Computed properties of RbAgH2I4 (I222)

RbAgH2I4 was derived from RbAgH2Br4 (I222) by replacing Br by I.

r2SCAN: meta-GGA DFT (our DFT code), gave the structure
HSE06: hybrid DFT (VASP), at the r2SCAN geometry
PBEsol: plane-wave DFT (our DFT code), relaxed for itself
MACE-MPA-0: machine-learned potential, relaxed for itself

Computing times, on virtual CPUs of a shared AMD EPYC server
Method | k-points | One run
r2SCAN (our DFT code) | 5×5×5 | 70 s on 1 CPU
PBEsol (our DFT code) | 5×5×5 | 56 s on 1 CPU
r2SCAN+D3(BJ) (our DFT code) | 5×5×5 | 32 s on 1 CPU
mTASK (VASP) | 5×5×5 | not given
HSE06 (VASP) | 3×3×3 | not given
MN12-SX (VASP) | 3×3×3 | not given
HSE06+BSE (VASP) | 5×5×5 | not given
MACE-MPA-0 | n/a | under 1 s on 1 CPU
One run is the wall time to compute the 8-atom cell from scratch, at fixed geometry with those k-points, plus any analysis of its bands, orbitals and charges, which differs between methods. The time of a method with +BSE in its name includes its semilocal bands and screening, but not the run whose gap it borrows.

Spin-orbit coupling is left out of the properties listed below, though the crystal holds I. The formation energy's elemental references include the I2 molecule.

The crystal is orthorhombic (I222). Its primitive cell in extended XYZ format, in Å:
8
Lattice="-3.3773 4.4106 4.6838 3.3773 -4.4106 4.6838 3.3773 4.4106 -4.6838" pbc="T T T"
H 0 4.411 1.616
H 3.377 0 3.068
I 1.444 3.143 -1.709
I 1.933 1.268 2.975
I 1.444 5.678 1.709
I 1.933 -1.268 6.392
Rb 0 0 0
Ag 0 0 4.684

Rb has 8 I at 3.77 to 3.86 Å; Ag has 4 I at 2.87 Å.

At 0 K, r2SCAN finds a vibration that is very soft or unstable.

Property | r2SCAN | HSE06 | PBEsol | MACE-MPA-0
Band gap (eV) | 3.45 | 4.01 | 2.92 | n/a
Formation energy (eV/atom) | −0.621 | n/a | −0.594 | −0.586
Volume per atom (Å³) | 34.88 | n/a | 33.00 | 36.28
Bulk modulus (GPa) | n/a | n/a | 11 | n/a
Harmonic-mean electron mass (m_e) | 0.343 | n/a | 0.305 | n/a
Long-wavelength refractive index | 1.93 | n/a | 2.06 | n/a

In r2SCAN the gap is nearly direct; the valence edge is mainly I p and Ag d. mTASK in the program VASP disagrees on the harmonic-mean electron mass, giving 0.772 m_e. Excitons were added by the Bethe-Salpeter equation (HSE06+BSE, in VASP), on PBEsol bands moved rigidly to the gap of HSE06. The equation's k-mesh and limited bands can put its refractive index 5% off, or 10% near the absorption edge. HSE06's gap is often 1 to 3 eV too narrow in a wide-gap crystal, and about 1 eV in a thin film, which puts the excitons too low by as much, and an index up to 15% too high. In HSE06+BSE, the mean refractive index at 589 nm is 2.26.